Relaxed structures: Al4C3

Films of Al4C3 with (11-20) faces were cut to different thicknesses. Each has the bulk's composition, and bare surfaces. The in-plane lattice was held at the bulk's, and all atoms relaxed.

The (11-20) surface of Al4C3 (R-3m), 5.0 Å film, relaxed in PBEsol (Quantum ESPRESSO):
21
Lattice="8.5478 0.0005 0 -1.3034 5.6317 0 0 0 16.3387" pbc="T T F"
C 2.629 1.642 6.406
C 4.615 3.99 6.406
Al 4.582 2.029 6.53
Al 2.663 3.603 6.53
Al 0.723 1.447 6.597
C -0.652 2.816 6.643
Al 6.521 4.185 6.597
C 0 0 8.169
Al 3.065 0.756 8.169
C 5.235 1.17 8.169
Al 7.123 1.681 8.169
Al 0.122 3.951 8.169
C 2.01 4.462 8.169
Al 4.179 4.876 8.169
Al 0.723 1.447 9.742
C -0.652 2.816 9.695
Al 6.521 4.185 9.742
Al 4.582 2.029 9.809
Al 2.663 3.603 9.809
C 2.629 1.642 9.933
C 4.615 3.99 9.933

The (11-20) surface of Al4C3 (R-3m), 6.7 Å film, relaxed in PBEsol (Quantum ESPRESSO):
28
Lattice="8.5478 0.0005 0 -1.3034 5.6317 0 0 0 18.0081" pbc="T T F"
C 2.632 1.64 6.42
C 4.612 3.992 6.42
Al 4.588 2.04 6.511
Al 2.656 3.592 6.511
Al 0.736 1.43 6.662
Al 6.508 4.202 6.662
C -0.652 2.816 6.765
C 0 0 8.067
C 5.254 1.182 8.129
C 1.99 4.45 8.129
Al 3.138 0.758 8.163
Al 7.138 1.627 8.16
Al 0.106 4.005 8.16
Al 4.106 4.875 8.163
Al 0.758 1.189 9.848
Al 4.758 2.059 9.845
Al 2.486 3.573 9.845
Al 6.486 4.443 9.848
C 2.642 1.634 9.879
C -0.652 2.816 9.941
C 4.602 3.998 9.879
C 0 0 11.243
Al 7.16 1.387 11.346
Al 0.085 4.246 11.346
Al 3.308 0.776 11.497
Al 3.937 4.856 11.497
C 5.264 1.176 11.588
C 1.981 4.456 11.588

The (11-20) surface of Al4C3 (R-3m), 8.3 Å film, relaxed in PBEsol (Quantum ESPRESSO):
35
Lattice="8.5478 0.0005 0 -1.3034 5.6317 0 0 0 19.6774" pbc="T T F"
C 2.631 1.637 6.399
C 4.613 3.995 6.399
Al 4.586 2.039 6.501
Al 2.658 3.593 6.501
Al 0.738 1.443 6.659
C -0.652 2.816 6.731
Al 6.507 4.189 6.659
Al 3.12 0.746 8.142
C 5.245 1.191 8.129
C 2 4.441 8.129
Al 4.124 4.886 8.142
C 0 0 8.157
Al 7.123 1.67 8.173
Al 0.121 3.962 8.173
Al 0.711 1.193 9.839
C 2.604 1.608 9.839
Al 4.708 2.057 9.839
C -0.652 2.816 9.839
Al 2.536 3.575 9.839
C 4.64 4.024 9.839
Al 6.533 4.439 9.839
C 0 0 11.521
Al 3.12 0.746 11.535
C 5.245 1.191 11.548
Al 7.123 1.67 11.504
Al 0.121 3.962 11.504
C 2 4.441 11.548
Al 4.124 4.886 11.535
C -0.652 2.816 12.946
Al 0.738 1.443 13.018
Al 6.507 4.189 13.018
Al 4.586 2.039 13.176
Al 2.658 3.593 13.176
C 2.631 1.637 13.278
C 4.613 3.995 13.278
